Relaxed structures: Mg6ZnAl

In Mg6ZnAl, one Zn atom in 4 was replaced by Li, Ga or Sn. All runs used one cell of 32 atoms, in which the atoms and the lattice relaxed.

Mg6ZnAl (C2/m), relaxed in r2SCAN (VASP):
{"group": "C2/m", "cell": {"a": 6.123, "b": 6.105, "c": 9.187, "beta": 109.04}, "sites": [["Al", "2b", 0, 0.5, 0], ["Mg", "4i", 0.2497, 0, 0.4995], ["Mg", "8j", 0.1373, 0.2499, 0.7737], ["Zn", "2a", 0, 0, 0]]}

Mg6ZnAl (C2/m), relaxed in PBEsol (VASP):
{"group": "C2/m", "cell": {"a": 6.131, "b": 6.126, "c": 9.171, "beta": 109.07}, "sites": [["Al", "2b", 0, 0.5, 0], ["Mg", "4i", 0.2498, 0, 0.4996], ["Mg", "8j", 0.1369, 0.2499, 0.7729], ["Zn", "2a", 0, 0, 0]]}

Mg6ZnAl (C2/m), relaxed in SG4 (VASP):
{"group": "C2/m", "cell": {"a": 6.13, "b": 6.126, "c": 9.176, "beta": 109.03}, "sites": [["Al", "2b", 0, 0.5, 0], ["Mg", "4i", 0.2497, 0, 0.4995], ["Mg", "8j", 0.1371, 0.2499, 0.7731], ["Zn", "2a", 0, 0, 0]]}

Li substituting for Zn in Mg6ZnAl (C2/m), 1 in 4, relaxed in r2SCAN (VASP):
{"group": "C2/m", "cell": {"a": 12.336, "b": 12.312, "c": 9.182, "beta": 110.04}, "sites": [["Al", "4g", 0, 0.2503, 0], ["Al", "4i", 0.2499, 0.5, 0.0006], ["Li", "2a", 0, 0, 0], ["Mg", "4i", 0.1242, 0.5, 0.5001], ["Mg", "4i", 0.1248, 0, 0.4962], ["Mg", "8j", 0.0678, 0.3756, 0.7741], ["Mg", "8j", 0.0692, 0.1265, 0.7712], ["Mg", "8j", 0.1252, 0.2507, 0.5007], ["Mg", "8j", 0.1815, 0.3757, 0.2272], ["Mg", "8j", 0.1838, 0.1265, 0.2278], ["Zn", "2b", 0, 0.5, 0], ["Zn", "4e", 0.25, 0.25, 0]]}

Li substituting for Zn in Mg6ZnAl (C2/m), 1 in 4, relaxed in PBEsol (VASP):
{"group": "C2/m", "cell": {"a": 12.382, "b": 12.386, "c": 9.138, "beta": 110.27}, "sites": [["Al", "4g", 0, 0.2492, 0], ["Al", "4i", 0.2492, 0, 0.9996], ["Li", "2a", 0, 0, 0], ["Mg", "4i", 0.1242, 0.5, 0.5001], ["Mg", "4i", 0.125, 0, 0.4967], ["Mg", "8j", 0.0679, 0.3755, 0.7744], ["Mg", "8j", 0.0691, 0.1264, 0.7707], ["Mg", "8j", 0.1252, 0.2508, 0.5005], ["Mg", "8j", 0.1815, 0.3757, 0.2267], ["Mg", "8j", 0.1839, 0.1264, 0.2284], ["Zn", "2b", 0, 0.5, 0], ["Zn", "4e", 0.25, 0.25, 0]]}

Li substituting for Zn in Mg6ZnAl (C2/m), 1 in 4, relaxed in SG4 (VASP):
{"group": "C2/m", "cell": {"a": 12.369, "b": 12.373, "c": 9.155, "beta": 110.21}, "sites": [["Al", "4g", 0, 0.2502, 0], ["Al", "4i", 0.2497, 0.5, 0.0004], ["Li", "2a", 0, 0, 0], ["Mg", "4i", 0.1244, 0.5, 0.5003], ["Mg", "4i", 0.1248, 0, 0.4964], ["Mg", "8j", 0.0677, 0.3755, 0.7737], ["Mg", "8j", 0.0692, 0.1264, 0.7712], ["Mg", "8j", 0.1252, 0.2506, 0.5006], ["Mg", "8j", 0.1817, 0.3757, 0.2273], ["Mg", "8j", 0.1838, 0.1264, 0.2279], ["Zn", "2b", 0, 0.5, 0], ["Zn", "4e", 0.25, 0.25, 0]]}

Ga substituting for Zn in Mg6ZnAl (C2/m), 1 in 4, relaxed in r2SCAN (VASP):
{"group": "C2/m", "cell": {"a": 12.209, "b": 12.208, "c": 9.283, "beta": 109.78}, "sites": [["Al", "4g", 0, 0.2527, 0], ["Al", "4i", 0.2476, 0.5, 0.0004], ["Ga", "2a", 0, 0, 0], ["Mg", "4i", 0.1246, 0, 0.4992], ["Mg", "4i", 0.1254, 0.5, 0.5003], ["Mg", "8j", 0.0675, 0.3752, 0.7717], ["Mg", "8j", 0.0684, 0.1256, 0.7724], ["Mg", "8j", 0.1248, 0.2497, 0.4999], ["Mg", "8j", 0.1822, 0.3753, 0.2285], ["Mg", "8j", 0.1827, 0.1254, 0.2274], ["Zn", "2b", 0, 0.5, 0], ["Zn", "4e", 0.25, 0.25, 0]]}

Ga substituting for Zn in Mg6ZnAl (C2/m), 1 in 4, relaxed in PBEsol (VASP):
{"group": "C2/m", "cell": {"a": 12.23, "b": 12.254, "c": 9.281, "beta": 109.99}, "sites": [["Al", "4g", 0, 0.2521, 0], ["Al", "4i", 0.2483, 0.5, 0.0004], ["Ga", "2a", 0, 0, 0], ["Mg", "4i", 0.1247, 0, 0.4991], ["Mg", "4i", 0.1253, 0.5, 0.5002], ["Mg", "8j", 0.0674, 0.3752, 0.7715], ["Mg", "8j", 0.0681, 0.1256, 0.7714], ["Mg", "8j", 0.1248, 0.2497, 0.4999], ["Mg", "8j", 0.1824, 0.3754, 0.2288], ["Mg", "8j", 0.183, 0.1254, 0.2284], ["Zn", "2b", 0, 0.5, 0], ["Zn", "4e", 0.25, 0.25, 0]]}

Ga substituting for Zn in Mg6ZnAl (C2/m), 1 in 4, relaxed in SG4 (VASP):
{"group": "C2/m", "cell": {"a": 12.217, "b": 12.244, "c": 9.292, "beta": 109.91}, "sites": [["Al", "4g", 0, 0.2522, 0], ["Al", "4i", 0.2482, 0.5, 0.0004], ["Ga", "2a", 0, 0, 0], ["Mg", "4i", 0.1246, 0, 0.499], ["Mg", "4i", 0.1253, 0.5, 0.5002], ["Mg", "8j", 0.0673, 0.3752, 0.7714], ["Mg", "8j", 0.068, 0.1256, 0.7715], ["Mg", "8j", 0.1248, 0.2498, 0.5], ["Mg", "8j", 0.1824, 0.3754, 0.2288], ["Mg", "8j", 0.183, 0.1253, 0.2283], ["Zn", "2b", 0, 0.5, 0], ["Zn", "4e", 0.25, 0.25, 0]]}

Sn substituting for Zn in Mg6ZnAl (C2/m), 1 in 4, relaxed in r2SCAN (VASP):
{"group": "C2/m", "cell": {"a": 12.272, "b": 12.32, "c": 9.309, "beta": 109.87}, "sites": [["Al", "4g", 0, 0.2556, 0], ["Al", "4i", 0.2446, 0.5, 0.0007], ["Mg", "4i", 0.1245, 0, 0.4979], ["Mg", "4i", 0.1251, 0.5, 0.5004], ["Mg", "8j", 0.0671, 0.3757, 0.7715], ["Mg", "8j", 0.0704, 0.1286, 0.7677], ["Mg", "8j", 0.1243, 0.2499, 0.498], ["Mg", "8j", 0.1819, 0.3759, 0.2293], ["Mg", "8j", 0.1869, 0.1285, 0.232], ["Sn", "2a", 0, 0, 0], ["Zn", "2b", 0, 0.5, 0], ["Zn", "4e", 0.25, 0.25, 0]]}

Sn substituting for Zn in Mg6ZnAl (C2/m), 1 in 4, relaxed in PBEsol (VASP):
{"group": "C2/m", "cell": {"a": 12.294, "b": 12.328, "c": 9.328, "beta": 110.14}, "sites": [["Al", "4g", 0, 0.255, 0], ["Al", "4i", 0.2451, 0.5, 0.0009], ["Mg", "4i", 0.1245, 0, 0.4975], ["Mg", "4i", 0.1249, 0.5, 0.5003], ["Mg", "8j", 0.0667, 0.3757, 0.7708], ["Mg", "8j", 0.07, 0.1283, 0.7666], ["Mg", "8j", 0.1243, 0.25, 0.498], ["Mg", "8j", 0.1822, 0.3761, 0.2302], ["Mg", "8j", 0.1873, 0.1284, 0.2331], ["Sn", "2a", 0, 0, 0], ["Zn", "2b", 0, 0.5, 0], ["Zn", "4e", 0.25, 0.25, 0]]}

Sn substituting for Zn in Mg6ZnAl (C2/m), 1 in 4, relaxed in SG4 (VASP):
{"group": "C2/m", "cell": {"a": 12.29, "b": 12.329, "c": 9.327, "beta": 110.07}, "sites": [["Al", "4g", 0, 0.2548, 0], ["Al", "4i", 0.2453, 0.5, 0.0008], ["Mg", "4i", 0.1245, 0, 0.4975], ["Mg", "4i", 0.1249, 0.5, 0.5002], ["Mg", "8j", 0.0668, 0.3757, 0.771], ["Mg", "8j", 0.0699, 0.1283, 0.7668], ["Mg", "8j", 0.1243, 0.25, 0.4981], ["Mg", "8j", 0.1822, 0.376, 0.2299], ["Mg", "8j", 0.1872, 0.1283, 0.233], ["Sn", "2a", 0, 0, 0], ["Zn", "2b", 0, 0.5, 0], ["Zn", "4e", 0.25, 0.25, 0]]}
